Relaxed structures: B3N2P

In B3N2P, every B atom was replaced by Al or Ga. Each began in the structure of B3N2P, and the atoms and the lattice relaxed within its symmetry.

B3N2P (P3m1), relaxed in r2SCAN (VASP) (doubtful: the result may have an error that comes from the set-up or the analysis):
{"group": "P3m1", "cell": {"a": 2.782, "c": 13.763}, "sites": [["B", "1a", 0, 0, 0.4983], ["B", "1a", 0, 0, 0.9984], ["B", "1b", "1/3", "2/3", 0.1481], ["B", "1b", "1/3", "2/3", 0.6994], ["B", "1c", "2/3", "1/3", 0.2985], ["B", "1c", "2/3", "1/3", 0.8488], ["N", "1a", 0, 0, 0.886], ["N", "1b", "1/3", "2/3", 0.0357], ["N", "1c", "2/3", "1/3", 0.1851], ["N", "1c", "2/3", "1/3", 0.7362], ["P", "1a", 0, 0, 0.3594], ["P", "1b", "1/3", "2/3", 0.5561]]}

B3N2P (P3m1), relaxed in PBEsol (VASP) (doubtful: the result may have an error that comes from the set-up or the analysis):
{"group": "P3m1", "cell": {"a": 2.767, "c": 13.786}, "sites": [["B", "1a", 0, 0, 0.4977], ["B", "1a", 0, 0, 0.9985], ["B", "1b", "1/3", "2/3", 0.1477], ["B", "1b", "1/3", "2/3", 0.7006], ["B", "1c", "2/3", "1/3", 0.2968], ["B", "1c", "2/3", "1/3", 0.8495], ["N", "1a", 0, 0, 0.8861], ["N", "1b", "1/3", "2/3", 0.0353], ["N", "1c", "2/3", "1/3", 0.1842], ["N", "1c", "2/3", "1/3", 0.7368], ["P", "1a", 0, 0, 0.3596], ["P", "1b", "1/3", "2/3", 0.5573]]}

Al3N2P (P3m1), relaxed in r2SCAN (VASP) (doubtful: the result may have an error that comes from the set-up or the analysis):
{"group": "P3m1", "cell": {"a": 3.305, "c": 16.746}, "sites": [["Al", "1a", 0, 0, 0.4972], ["Al", "1a", 0, 0, 0.9986], ["Al", "1b", "1/3", "2/3", 0.1458], ["Al", "1b", "1/3", "2/3", 0.7046], ["Al", "1c", "2/3", "1/3", 0.2922], ["Al", "1c", "2/3", "1/3", 0.8515], ["N", "1a", 0, 0, 0.8855], ["N", "1b", "1/3", "2/3", 0.0329], ["N", "1c", "2/3", "1/3", 0.1794], ["N", "1c", "2/3", "1/3", 0.7382], ["P", "1a", 0, 0, 0.3594], ["P", "1b", "1/3", "2/3", 0.5649]]}

Al3N2P (P3m1), relaxed in PBEsol (VASP) (doubtful: the result may have an error that comes from the set-up or the analysis):
{"group": "P3m1", "cell": {"a": 3.284, "c": 16.902}, "sites": [["Al", "1a", 0, 0, 0.497], ["Al", "1a", 0, 0, 0.9984], ["Al", "1b", "1/3", "2/3", 0.1445], ["Al", "1b", "1/3", "2/3", 0.7064], ["Al", "1c", "2/3", "1/3", 0.2894], ["Al", "1c", "2/3", "1/3", 0.8522], ["N", "1a", 0, 0, 0.8857], ["N", "1b", "1/3", "2/3", 0.0322], ["N", "1c", "2/3", "1/3", 0.1778], ["N", "1c", "2/3", "1/3", 0.7393], ["P", "1a", 0, 0, 0.36], ["P", "1b", "1/3", "2/3", 0.5672]]}
